Crystal record: AlGa3Si2O10 (Cm)

This crystal was derived from Al2SiO5 (Cmcm) by replacing 75% of the Al by Ga in an ordered pattern.

Method
r2SCAN: meta-GGA DFT (our DFT code), gave the structure
G0W0@HSE06: many-body GW (VASP), at the r2SCAN geometry

Computing times, on virtual CPUs of a shared Intel Xeon server
Method | k-points | One run
r2SCAN (our DFT code) | 8×8×3 | 3.2 min on 4 CPUs
G0W0@HSE06 (VASP) | 3×3×1 | not given
evGW@r2SCAN (VASP) | 3×3×1 | not given
One run is the wall time to compute the 16-atom cell from scratch, at fixed geometry with those k-points, plus any analysis of its bands, orbitals and charges, which differs between methods.

The G0W0@HSE06 k-mesh misses a band edge, which was reached by a step of 0.12 eV along the r2SCAN bands.

Properties
Method | Band gap (eV) | Formation energy (eV/atom) | Volume per atom (Å³) | Mean static permittivity
r2SCAN | 4.42 | −2.503 | 9.81 | 22.5
G0W0@HSE06 | 6.69 | n/a | n/a | n/a

In r2SCAN the gap is indirect; the valence edge is mainly O p; the conduction edge is mainly Ga s and O s. evGW@r2SCAN tends to overestimate gaps. The self-consistent evGW@r2SCAN in the program VASP gives a band gap of 6.98 eV.

Stability
At 0 K, r2SCAN finds no imaginary vibration at the zone centre. Its r2SCAN energy of mixing from Al2SiO5 and Ga2SiO5 in the Cmcm structure is +5 meV/atom.

Structure
The crystal is monoclinic (Cm). Its primitive cell in POSCAR format:
AlGa3Si2O10
1.0
1.7694 -4.7789 0.0306
1.7694 4.7789 -0.0306
0 -0.0602 9.2817
O Ga Al Si
10 3 1 2
Direct
0.6801 0.3199 0.6109
0.3055 0.6945 0.402
0.3169 0.6831 0.1
0.692 0.308 0.9101
0.9329 0.0671 0.615
0.0566 0.9434 0.3773
0.2695 0.7305 0.7613
0.7278 0.2722 0.2493
0.9513 0.0487 0.8751
0.0656 0.9344 0.1114
0.8662 0.1338 0.4236
0.1256 0.8744 0.5706
0.8738 0.1262 0.0665
0.1367 0.8633 0.9264
0.8152 0.1848 0.7544
0.1842 0.8158 0.2463